Relaxed structures: ZrTi2MoN4

Hydrostatic pressure was applied to ZrTi2MoN4. The atoms and the lattice relaxed at each pressure.

ZrTi2MoN4 (R3m), at 1.5 GPa, relaxed in PBE (VASP):
{"group": "R3m", "cell": {"a": 3.075, "c": 30.177}, "sites": [["Mo", "3a", 0, 0, 0.7528], ["N", "3a", 0, 0, 0.129], ["N", "3a", 0, 0, 0.3777], ["N", "3a", 0, 0, 0.6203], ["N", "3a", 0, 0, 0.8734], ["Ti", "3a", 0, 0, 0.2475], ["Ti", "3a", 0, 0, 0.5004], ["Zr", "3a", 0, 0, 0.9988]]}

ZrTi2MoN4 (R3m), at 3 GPa, relaxed in PBE (VASP):
{"group": "R3m", "cell": {"a": 3.07, "c": 30.129}, "sites": [["Mo", "3a", 0, 0, 0.7528], ["N", "3a", 0, 0, 0.129], ["N", "3a", 0, 0, 0.3777], ["N", "3a", 0, 0, 0.6202], ["N", "3a", 0, 0, 0.8735], ["Ti", "3a", 0, 0, 0.2475], ["Ti", "3a", 0, 0, 0.5004], ["Zr", "3a", 0, 0, 0.9988]]}

ZrTi2MoN4 (R3m), at 4.5 GPa, relaxed in PBE (VASP):
{"group": "R3m", "cell": {"a": 3.064, "c": 30.082}, "sites": [["Mo", "3a", 0, 0, 0.2471], ["N", "3a", 0, 0, 0.1265], ["N", "3a", 0, 0, 0.3798], ["N", "3a", 0, 0, 0.6223], ["N", "3a", 0, 0, 0.8709], ["Ti", "3a", 0, 0, 0.4995], ["Ti", "3a", 0, 0, 0.7525], ["Zr", "3a", 0, 0, 0.0012]]}
